Relaxed structures: ScAl3N4

Films of ScAl3N4 with (010) faces were cut to different thicknesses. Each has the bulk's composition, and bare surfaces. Indices refer to the conventional cell of the ordered crystal (Cm). On the hexagonal axes of the simpler crystal in which Al and Sc aren't told apart, (010) is of the type {11-20}. The in-plane lattice was held at the bulk's, and all atoms relaxed.

The (010) surface of ScAl3N4 (Cm), 4.8 Å film, relaxed in PBEsol (VASP):
24
Lattice="10.0896 0.0002 0 -0.0047 5.6049 0 0 0 16.209" pbc="T T F"
Sc 2.624 0.982 6.362
N 8.256 4.715 6.414
N 3.12 4.629 6.539
N 0.668 0.949 6.566
N 5.629 0.863 6.579
Al 7.447 0.694 6.697
Al 10.031 4.911 6.71
Al 4.905 4.792 6.751
N 8.217 1.677 8.105
Al 0.082 1.844 8.105
Al 5.038 1.865 8.105
N 3.153 1.96 8.105
N 0.537 3.735 8.105
N 5.598 3.69 8.105
Sc 7.699 3.665 8.105
Al 2.51 3.756 8.105
Al 7.447 0.694 9.512
Al 4.905 4.792 9.458
Al 10.031 4.911 9.499
N 0.668 0.949 9.643
N 5.629 0.863 9.63
N 3.12 4.629 9.67
Sc 2.624 0.982 9.847
N 8.256 4.715 9.795

The (010) surface of ScAl3N4 (Cm), 6.4 Å film, relaxed in PBEsol (VASP):
32
Lattice="10.0896 0.0002 0 -0.0047 5.6049 0 0 0 17.8135" pbc="T T F"
Sc 2.631 0.985 6.306
N 8.254 4.73 6.418
N 0.684 0.919 6.568
N 5.635 0.873 6.627
N 3.124 4.665 6.579
Al 7.444 0.695 6.748
Al 10.021 4.899 6.756
Al 4.894 4.831 6.874
Al 0.034 1.84 8.023
N 3.16 1.958 8.034
N 8.203 1.702 8.098
Al 5.042 1.902 8.079
N 0.538 3.716 8.098
Al 2.506 3.722 8.057
Sc 7.671 3.689 8.075
N 5.592 3.716 8.154
N 0.55 0.914 9.659
Sc 2.628 0.886 9.738
N 5.585 0.913 9.716
N 3.156 4.504 9.715
Al 10.084 4.705 9.734
Al 7.553 0.919 9.757
Al 5.076 4.643 9.791
N 8.202 4.76 9.779
Al 9.941 2.029 10.939
Al 4.978 2.096 11.057
Al 2.397 3.497 11.066
N 8.171 1.862 11.235
N 0.588 3.675 11.187
N 5.727 3.721 11.245
N 3.212 1.927 11.396
Sc 7.673 3.788 11.508

The (010) surface of ScAl3N4 (Cm), 8.0 Å film, relaxed in PBEsol (VASP):
40
Lattice="10.0896 0.0002 0 -0.0047 5.6049 0 0 0 19.4181" pbc="T T F"
Sc 2.616 1.003 6.305
N 8.285 4.75 6.373
N 0.682 0.946 6.618
N 5.649 0.865 6.624
N 3.109 4.675 6.576
Al 7.458 0.702 6.73
Al 4.883 4.831 6.85
Al 10.043 4.914 6.767
N 3.169 1.971 8.019
Sc 7.668 3.689 7.999
N 8.195 1.709 8.106
Al 0.03 1.848 8.096
Al 5.046 1.88 8.097
N 0.54 3.723 8.118
Al 2.504 3.732 8.073
N 5.589 3.704 8.132
N 0.523 0.949 9.709
Sc 2.602 0.932 9.709
N 5.579 0.901 9.709
Al 7.566 0.876 9.709
N 3.104 4.52 9.709
Al 5.018 4.618 9.709
Al 0.01 4.706 9.709
N 8.205 4.72 9.709
N 8.195 1.709 11.312
Al 0.03 1.848 11.322
Al 5.046 1.88 11.321
N 0.54 3.723 11.3
Al 2.504 3.732 11.345
N 5.589 3.704 11.286
N 3.169 1.971 11.399
Sc 7.668 3.689 11.419
Al 4.883 4.831 12.568
Al 7.458 0.702 12.689
Al 10.043 4.914 12.651
N 0.682 0.946 12.8
N 5.649 0.865 12.794
N 3.109 4.675 12.842
N 8.285 4.75 13.045
Sc 2.616 1.003 13.113
